Relaxed structures: C10H8ClN3

In C10H8ClN3, every N atom was replaced by P, As or Sb. Each began in the structure of C10H8ClN3, and the atoms and the lattice relaxed within its symmetry.

C10H8ClN3 (P-1), relaxed in r2SCAN+D3(BJ) (our DFT code) (doubtful: two programs disagree under rVV10):
{"group": "P-1", "cell": {"a": 3.725, "b": 9.919, "c": 11.992, "alpha": 89.34, "beta": 88.79, "gamma": 88.23}, "sites": [["C", "2i", 0.0124, 0.735, 0.9135], ["C", "2i", 0.0365, 0.4232, 0.2335], ["C", "2i", 0.0667, 0.6051, 0.8737], ["C", "2i", 0.1403, 0.1641, 0.1528], ["C", "2i", 0.1919, 0.3235, 0.3019], ["C", "2i", 0.2313, 0.0937, 0.5992], ["C", "2i", 0.2417, 0.1931, 0.2603], ["C", "2i", 0.3291, 0.2874, 0.5015], ["C", "2i", 0.3584, 0.1502, 0.6954], ["C", "2i", 0.4729, 0.2815, 0.6851], ["Cl", "2i", 0.1378, 0.772, 0.0485], ["H", "2i", 0.0098, 0.4766, 0.7337], ["H", "2i", 0.1349, 0.9915, 0.5983], ["H", "2i", 0.1837, 0.0635, 0.12], ["H", "2i", 0.1929, 0.5274, 0.9248], ["H", "2i", 0.3639, 0.1152, 0.3115], ["H", "2i", 0.3649, 0.0961, 0.7741], ["H", "2i", 0.3711, 0.462, 0.414], ["H", "2i", 0.4257, 0.6664, 0.2436], ["N", "2i", 0.2141, 0.1607, 0.5027], ["N", "2i", 0.3046, 0.3628, 0.4067], ["N", "2i", 0.4638, 0.3512, 0.5898]]}

C10H8ClN3 (P-1), relaxed in rVV10 (our DFT code) (doubtful: two programs disagree under rVV10):
{"group": "P-1", "cell": {"a": 3.732, "b": 9.911, "c": 12.009, "alpha": 89.52, "beta": 88.54, "gamma": 87.87}, "sites": [["C", "2i", 0.0103, 0.7373, 0.9154], ["C", "2i", 0.0379, 0.4233, 0.2317], ["C", "2i", 0.065, 0.606, 0.8759], ["C", "2i", 0.142, 0.1612, 0.1514], ["C", "2i", 0.193, 0.323, 0.3007], ["C", "2i", 0.2302, 0.0925, 0.6002], ["C", "2i", 0.2427, 0.1911, 0.2593], ["C", "2i", 0.33, 0.2872, 0.5015], ["C", "2i", 0.3581, 0.1497, 0.6966], ["C", "2i", 0.4746, 0.2813, 0.6863], ["Cl", "2i", 0.1349, 0.7755, 0.0515], ["H", "2i", 0.0089, 0.4752, 0.7359], ["H", "2i", 0.1329, 0.9898, 0.5995], ["H", "2i", 0.1853, 0.0594, 0.1188], ["H", "2i", 0.1911, 0.5277, 0.9274], ["H", "2i", 0.3635, 0.0956, 0.7758], ["H", "2i", 0.3639, 0.1127, 0.311], ["H", "2i", 0.3726, 0.4631, 0.4133], ["H", "2i", 0.4225, 0.6664, 0.2422], ["N", "2i", 0.2134, 0.1595, 0.5029], ["N", "2i", 0.3056, 0.3629, 0.4061], ["N", "2i", 0.4665, 0.3513, 0.5903]]}

C10H8ClN3 (P-1), relaxed in LDA (VASP):
{"group": "P-1", "cell": {"a": 3.609, "b": 9.602, "c": 11.76, "alpha": 89.3, "beta": 88.1, "gamma": 88.07}, "sites": [["C", "2i", 0.0177, 0.7373, 0.9186], ["C", "2i", 0.0323, 0.4276, 0.2296], ["C", "2i", 0.0748, 0.6029, 0.8788], ["C", "2i", 0.1399, 0.1594, 0.1494], ["C", "2i", 0.1932, 0.3257, 0.2997], ["C", "2i", 0.23, 0.088, 0.6], ["C", "2i", 0.2431, 0.1905, 0.2583], ["C", "2i", 0.3361, 0.2887, 0.5003], ["C", "2i", 0.3602, 0.1455, 0.6981], ["C", "2i", 0.4827, 0.2801, 0.6877], ["Cl", "2i", 0.1437, 0.7764, 0.0545], ["H", "2i", 0.0178, 0.4672, 0.737], ["H", "2i", 0.125, 0.9814, 0.5984], ["H", "2i", 0.1845, 0.0536, 0.1161], ["H", "2i", 0.2072, 0.5221, 0.9317], ["H", "2i", 0.3623, 0.0888, 0.7794], ["H", "2i", 0.3684, 0.1096, 0.3122], ["H", "2i", 0.38, 0.473, 0.4118], ["H", "2i", 0.4105, 0.6663, 0.2385], ["N", "2i", 0.2165, 0.1582, 0.5023], ["N", "2i", 0.3088, 0.3671, 0.405], ["N", "2i", 0.4767, 0.352, 0.5907]]}

C10H8ClN3 (P-1), relaxed in HSE06+D3(BJ) (our DFT code):
{"group": "P-1", "cell": {"a": 3.798, "b": 9.915, "c": 12.004, "alpha": 89.35, "beta": 89.31, "gamma": 88.74}, "sites": [["C", "2i", 0.013, 0.736, 0.9127], ["C", "2i", 0.038, 0.4224, 0.2337], ["C", "2i", 0.0649, 0.6065, 0.8732], ["C", "2i", 0.1376, 0.1642, 0.1539], ["C", "2i", 0.192, 0.3238, 0.3022], ["C", "2i", 0.2289, 0.095, 0.5984], ["C", "2i", 0.2396, 0.1939, 0.2608], ["C", "2i", 0.3269, 0.2883, 0.5012], ["C", "2i", 0.3556, 0.1513, 0.6946], ["C", "2i", 0.4699, 0.2823, 0.6843], ["Cl", "2i", 0.1374, 0.7737, 0.0469], ["H", "2i", 0.0075, 0.4774, 0.7339], ["H", "2i", 0.1326, 0.9928, 0.5975], ["H", "2i", 0.1789, 0.0636, 0.1215], ["H", "2i", 0.1889, 0.5292, 0.9244], ["H", "2i", 0.36, 0.1164, 0.3122], ["H", "2i", 0.3623, 0.0971, 0.773], ["H", "2i", 0.3722, 0.4621, 0.4139], ["H", "2i", 0.4278, 0.6657, 0.2444], ["N", "2i", 0.2129, 0.1619, 0.5024], ["N", "2i", 0.3041, 0.3632, 0.4067], ["N", "2i", 0.4602, 0.3516, 0.5894]]}

C10H8ClP3 (P-1), relaxed in rVV10 (our DFT code):
{"group": "P-1", "cell": {"a": 4.238, "b": 11.708, "c": 12.258, "alpha": 70.7, "beta": 81.45, "gamma": 87.98}, "sites": [["C", "2i", 0.0202, 0.7416, 0.6937], ["C", "2i", 0.0273, 0.7042, 0.8985], ["C", "2i", 0.078, 0.2275, 0.2061], ["C", "2i", 0.2225, 0.6433, 0.6968], ["C", "2i", 0.229, 0.6064, 0.9043], ["C", "2i", 0.3269, 0.5766, 0.803], ["C", "2i", 0.3724, 0.8416, 0.2027], ["C", "2i", 0.3763, 0.7291, 0.4402], ["C", "2i", 0.4112, 0.0381, 0.6924], ["C", "2i", 0.4837, 0.0547, 0.7935], ["Cl", "2i", 0.1047, 0.259, 0.9748], ["H", "2i", 0.0522, 0.5463, 0.5621], ["H", "2i", 0.0661, 0.2051, 0.3872], ["H", "2i", 0.2377, 0.1521, 0.209], ["H", "2i", 0.3064, 0.5548, 0.9871], ["H", "2i", 0.3093, 0.9508, 0.7005], ["H", "2i", 0.3174, 0.8422, 0.1183], ["H", "2i", 0.4288, 0.9799, 0.8759], ["H", "2i", 0.4873, 0.5007, 0.8066], ["P", "2i", 0.2608, 0.7071, 0.3161], ["P", "2i", 0.3535, 0.592, 0.5699], ["P", "2i", 0.46, 0.1393, 0.5503]]}

C10H8ClP3 (P-1), relaxed in HSE06+D3(BJ) (our DFT code):
{"group": "P-1", "cell": {"a": 4.173, "b": 11.564, "c": 12.472, "alpha": 71.68, "beta": 80.72, "gamma": 87.06}, "sites": [["C", "2i", 0.025, 0.7437, 0.6895], ["C", "2i", 0.0322, 0.7065, 0.8885], ["C", "2i", 0.0702, 0.2239, 0.2125], ["C", "2i", 0.2228, 0.6426, 0.6911], ["C", "2i", 0.2273, 0.6053, 0.8927], ["C", "2i", 0.3231, 0.5742, 0.7936], ["C", "2i", 0.3711, 0.8292, 0.2131], ["C", "2i", 0.3765, 0.723, 0.4425], ["C", "2i", 0.4137, 0.0474, 0.6869], ["C", "2i", 0.4873, 0.0663, 0.7843], ["Cl", "2i", 0.0917, 0.254, 0.9886], ["H", "2i", 0.0489, 0.5436, 0.5614], ["H", "2i", 0.0603, 0.2022, 0.3885], ["H", "2i", 0.2253, 0.1459, 0.2142], ["H", "2i", 0.3024, 0.5522, 0.9726], ["H", "2i", 0.3124, 0.9599, 0.6956], ["H", "2i", 0.3159, 0.8278, 0.1314], ["H", "2i", 0.4344, 0.9929, 0.8645], ["H", "2i", 0.4794, 0.4959, 0.796], ["P", "2i", 0.2611, 0.6981, 0.3238], ["P", "2i", 0.3518, 0.5888, 0.5677], ["P", "2i", 0.4584, 0.1459, 0.5498]]}
